Computed properties of MnZnSe2 (P-4m2)

MnZnSe2 was modelled from MnCoSe2 (P-4m2) by replacing Co by Zn.

How was it computed?
Structure relaxed by rVV10 in our DFT code. Also run on that structure: the hybrid HSE06 (our DFT code) and rVV10+SOC (VASP).

Computing times, on virtual CPUs of a shared AMD EPYC server
Method | k-points | One run
rVV10 (our DFT code) | 10×10×7 | 80 s on 1 CPU
rVV10+SOC (VASP) | 10×10×7 | not given
r2SCAN+rVV10 (our DFT code) | 10×10×7 | 57 s on 1 CPU
SCAN+rVV10 (VASP) | 10×10×7 | not given
HSEsol (our DFT code) | 6×6×4 | 83 s on 2 CPUs
HSE06 (our DFT code) | 10×10×7 | 58 s on 12 CPUs
HSE06 (VASP) | 10×10×6 | not given
PBEsol+DMFT (w2dynamics) | 10×10×8 | not given
One run is the wall time to compute the 4-atom cell from scratch, at fixed geometry with those k-points, plus any analysis of its bands, orbitals and charges, which differs between methods. HSE06 (VASP) takes its exact exchange from every second k-point along each axis. DMFT's k-points and times are for primitive cells, which can have fewer atoms, and one run covers its bands and all the iterations of its loop.

The formation energy's elemental references include antiferromagnetic fcc Mn. Bulk MnZnSe2 was computed with parallel spins. At its relaxed geometry under rVV10, the lower of two antiparallel starts ends about 215 meV per magnetic atom lower, so the moment, gap and stability given are not the ground state's. The geometry comes from the rVV10 functional, which tends to make lattice constants too large, by up to about 3%.

Where are the atoms?
The crystal is tetragonal (P-4m2). Its primitive cell in POSCAR format:
MnZnSe2
1.0
4.2293 0 0
0 4.2293 0
0 0 5.2811
Mn Zn Se
1 1 2
Direct
0.5 0.5 0
0 0 0
0 0.5 0.2781
0.5 0 0.7219

What does the calculation predict?
Property | rVV10 | HSE06 | rVV10+SOC
Band gap (eV) | 0.17 | 1.80 | 0.05
Formation energy (eV/atom) | −0.351 | n/a | n/a
Spin moment per atom (μB) | 1.25 | 1.25 | 1.25
Volume per atom (Å³) | 23.62 | n/a | n/a
Bulk modulus (GPa) | 27 | n/a | n/a

The rVV10 gap is so narrow that the bands may be crossed or inverted. r2SCAN+rVV10 in our DFT code disagrees on the formation energy, giving −0.713 eV/atom. SCAN+rVV10 in the program VASP disagrees on the formation energy, giving −0.638 eV/atom. Dynamical mean-field theory (PBEsol+DMFT in w2dynamics; U = 6 eV and J = 0.76 eV on Mn d; a static U of 3 eV on Se p) describes the paramagnet at 600 K. Such results depend on U and J, and a gap is typically 0.6 eV off. The paramagnet is an insulator, whose gap is set by a wide band with few states. It has a gap of about 1.4 eV and unscreened d moments of up to 4.8 μB.

What is known of its stability?
At 0 K, rVV10 finds no imaginary vibration at the zone centre.